Relaxed structures: TiIr2Al

In TiIr2Al, every Ir atom was replaced by Ru or Rh. Each began in the structure of TiIr2Al, and the atoms and the lattice relaxed within its symmetry.

TiIr2Al (I4/mmm), relaxed in LDA (GPAW):
{"group": "I4/mmm", "cell": {"a": 4.054, "c": 6.711}, "sites": [["Al", "2b", 0, 0, 0.5], ["Ir", "4d", 0, 0.5, 0.25], ["Ti", "2a", 0, 0, 0]]}

TiIr2Al (I4/mmm), relaxed in OFR2 (VASP):
{"group": "I4/mmm", "cell": {"a": 4.094, "c": 6.742}, "sites": [["Al", "2b", 0, 0, 0.5], ["Ir", "4d", 0, 0.5, 0.25], ["Ti", "2a", 0, 0, 0]]}

TiIr2Al (I4/mmm), relaxed in HSEsol+SOC (our DFT code):
{"group": "I4/mmm", "cell": {"a": 4.07, "c": 6.689}, "sites": [["Al", "2b", 0, 0, 0.5], ["Ir", "4d", 0, 0.5, 0.25], ["Ti", "2a", 0, 0, 0]]}

TiRu2Al (Fm-3m), relaxed in OFR2 (VASP):
{"group": "Fm-3m", "cell": {"a": 6.034}, "sites": [["Al", "4b", 0, 0, 0.5], ["Ru", "8c", 0.25, 0.25, 0.25], ["Ti", "4a", 0, 0, 0]]}

TiRu2Al (Fm-3m), relaxed in r2SCAN+SOC (our DFT code):
{"group": "Fm-3m", "cell": {"a": 6.053}, "sites": [["Al", "4b", 0, 0, 0.5], ["Ru", "8c", 0.25, 0.25, 0.25], ["Ti", "4a", 0, 0, 0]]}

TiRu2Al (Fm-3m), relaxed in HSEsol+SOC (our DFT code):
{"group": "Fm-3m", "cell": {"a": 5.991}, "sites": [["Al", "4b", 0, 0, 0.5], ["Ru", "8c", 0.25, 0.25, 0.25], ["Ti", "4a", 0, 0, 0]]}

TiRh2Al (I4/mmm), relaxed in OFR2 (VASP):
{"group": "I4/mmm", "cell": {"a": 4.11, "c": 6.575}, "sites": [["Al", "2b", 0, 0, 0.5], ["Rh", "4d", 0, 0.5, 0.25], ["Ti", "2a", 0, 0, 0]]}

TiRh2Al (I4/mmm), relaxed in r2SCAN+SOC (our DFT code):
{"group": "I4/mmm", "cell": {"a": 4.135, "c": 6.563}, "sites": [["Al", "2b", 0, 0, 0.5], ["Rh", "4d", 0, 0.5, 0.25], ["Ti", "2a", 0, 0, 0]]}

TiRh2Al (I4/mmm), relaxed in HSEsol+SOC (our DFT code):
{"group": "I4/mmm", "cell": {"a": 4.091, "c": 6.497}, "sites": [["Al", "2b", 0, 0, 0.5], ["Rh", "4d", 0, 0.5, 0.25], ["Ti", "2a", 0, 0, 0]]}
